Computed properties of Se2MoO9 (P-3m1)

Se2MoO9 was derived from W2MoO9 (P-3m1; itself made from WO3 by substitution) by replacing W by Se.

How was it computed?
The geometry is from PBE (VASP, 520 eV cutoff) under symmetry constraints. Values from the machine-learned potential PET-OMat-S follow a separate relaxation.

Computing times, on virtual CPUs of a shared server
Method | k-points | One run
PBE (VASP) | 7×7×5 | 88 s on 4 CPUs
PET-OMat-S | n/a | under 1 s on 1 CPU
One run is the wall time to compute the 12-atom cell from scratch, at fixed geometry with those k-points, plus any analysis of its bands, orbitals and charges, which differs between methods.

A machine-learned potential finds that this structure, once disturbed, distorts and gains at least 126 meV per atom. The density of states is a broadened average over interpolated bands, and can be 20% or more from the value at the Fermi level itself. The orbitals' densities at the program's own Fermi level add up to more than the PBE density of states. Two such values in three are over 10% too low, and some by half.

Where are the atoms?
The crystal is trigonal (P-3m1). Its primitive cell in POSCAR format:
Se2MoO9
1.0
2.6203 -4.5385 0
2.6203 4.5385 0
0 0 6.4204
O Mo Se
9 1 2
Direct
0.5 0.5 0.5
0.8278 0.6557 0.1679
0 0.5 0.5
0.1722 0.8278 0.8321
0.5 0 0.5
0.6557 0.8278 0.8321
0.8278 0.1722 0.1679
0.1722 0.3443 0.8321
0.3443 0.1722 0.1679
0 0 0
0.6667 0.3333 0.3328
0.3333 0.6667 0.6672

What is known of its stability?
At 0 K, local-orbital BLYP in the program SIESTA finds it unstable, with imaginary vibration at the zone centre (down to 406i cm⁻¹).

What does the calculation predict?
Property | Method and value
Formation energy (eV/atom) | PBE gives −0.579
Volume per atom (Å³) | PBE gives 12.73, PET-OMat-S gives 12.56
Bulk modulus (GPa) | PET-OMat-S gives 125
Density of states within 0.4 eV of E_F (states/eV per atom) | PBE gives 0.43
Highest phonon at Γ (cm⁻¹) | PET-OMat-S gives 863

It has no band gap in PBE, and the states at the Fermi level are mainly O p. Local-orbital BLYP in the program SIESTA disagrees on the volume per atom, giving 14.72 Å³.